Relaxed structures: InGaAsSb

In InGaAsSb, every Ga atom was replaced by B or Al. Each began in the structure of InGaAsSb, and the atoms and the lattice relaxed within its symmetry.

InBAsSb (Pmm2), unstable to distortion according to a learned potential, relaxed in PBE (VASP):
{"group": "Pmm2", "cell": {"a": 3.379, "b": 3.587, "c": 15.347}, "sites": [["As", "1b", 0, 0.5, 0.298], ["As", "1c", 0.5, 0, 0.1432], ["B", "1a", 0, 0, 0.0658], ["B", "1d", 0.5, 0.5, 0.2216], ["In", "1a", 0, 0, 0.4286], ["In", "1d", 0.5, 0.5, 0.7829], ["Sb", "1b", 0, 0.5, 0.9746], ["Sb", "1c", 0.5, 0, 0.5854]]}

InAlAsSb (Pmm2), relaxed in PBE (VASP):
{"group": "Pmm2", "cell": {"a": 4.358, "b": 4.383, "c": 12.379}, "sites": [["Al", "1a", 0, 0, 0.0269], ["Al", "1d", 0.5, 0.5, 0.2415], ["As", "1b", 0, 0.5, 0.3468], ["As", "1c", 0.5, 0, 0.1353], ["In", "1a", 0, 0, 0.4728], ["In", "1d", 0.5, 0.5, 0.7582], ["Sb", "1b", 0, 0.5, 0.9022], ["Sb", "1c", 0.5, 0, 0.6163]]}

InAlAsSb (Pmm2), held on the lattice of InGaAsSb, relaxed in PBE (VASP):
{"group": "Pmm2", "cell": {"a": 4.37, "b": 4.393, "c": 12.432}, "sites": [["Al", "1a", 0, 0, 0.0268], ["Al", "1d", 0.5, 0.5, 0.2416], ["As", "1b", 0, 0.5, 0.3469], ["As", "1c", 0.5, 0, 0.1352], ["In", "1a", 0, 0, 0.473], ["In", "1d", 0.5, 0.5, 0.7582], ["Sb", "1b", 0, 0.5, 0.9021], ["Sb", "1c", 0.5, 0, 0.6163]]}
